Ca2GaSi3 (Pmm2)

This crystal was modelled from Sr2GaSi3 (Pmm2) by replacing Sr by Ca.

How was it computed?
We optimised the atoms and lattice with plane-wave r2SCAN in our DFT code, keeping the symmetry. For comparison we relaxed it with the hybrid HSE06 (our DFT code).

Computing times, on virtual CPUs of a shared AMD EPYC server
Method | k-points | One run
r2SCAN (our DFT code) | 9×8×5 | 67 s on 1 CPU
r2SCAN+SOC (our DFT code) | 9×8×5 | 2.3 min on 1 CPU
mBEEF (VASP) | 9×8×5 | not given
HSE06 (our DFT code) | 7×7×4 | 1.8 min on 2 CPUs
HISS+SOC (our DFT code) | 7×7×4 | 2.6 min on 12 CPUs
One run is the wall time to compute the 6-atom cell from scratch, at fixed geometry with those k-points, plus any analysis of its bands, orbitals and charges, which differs between methods.

A machine-learned potential finds that this structure, once disturbed, distorts and gains at least 10 meV per atom. The plasma energy is the unscreened one, from the bands' slopes on the Fermi surface, which was sampled on a fine grid of its own, and not on the k-mesh. It is not the plasmon's energy, which is shifted by transitions between bands. Among metals that have been measured, Drude fits to optical data mostly come within 10% of such values for simple and noble metals. They are up to about 40% lower for transition metals and their compounds, and lower still for strongly correlated ones. The mean over directions is a root mean square. The product ρλ of resistivity and mean free path follows from the Fermi surface alone, which was sampled on a fine grid of its own, and not on the k-mesh. It assumes one mean free path λ for all electrons, and gives neither ρ nor λ by itself. The smaller it is, the less resistivity a thin film's or wire's surfaces add. As a guide to real films it is rough: among metals that have been measured, fits to resistivity against thickness match it for some, and are larger for most, at times tenfold. The mean over directions is a harmonic one. HSE06 tends to make a metal's bands too wide and its moments too large, so a GGA is often nearer to measurement.

What does the calculation predict?
Property | Method and value
Formation energy (eV/atom) | r2SCAN gives −0.439, HSE06 gives −0.355
Volume per atom (Å³) | r2SCAN gives 20.79, HSE06 gives 20.90
Drude plasma energy (mean over directions), in eV | r2SCAN gives 4.78
Resistivity times mean free path, ρλ (mean over directions), in 10⁻¹⁶ Ω m² | r2SCAN gives 15.9

It has no band gap in r2SCAN. It has none in HSE06 or HISS+SOC either.

What is known of its stability?
At 0 K, PBEsol in our DFT code finds it unstable, with imaginary vibration at the zone centre (down to 40i cm⁻¹).

Where are the atoms?
The crystal is orthorhombic (Pmm2). Its primitive cell in extended XYZ format, in Å:
6
Lattice="4.1215 0 0 0 4.3476 0 0 0 6.961" pbc="T T T"
Si 0 2.174 2.234
Si 2.061 2.174 1.137
Si 2.061 2.174 5.775
Ga 0 2.174 4.612
Ca 0 0 0.002
Ca 2.061 0 3.394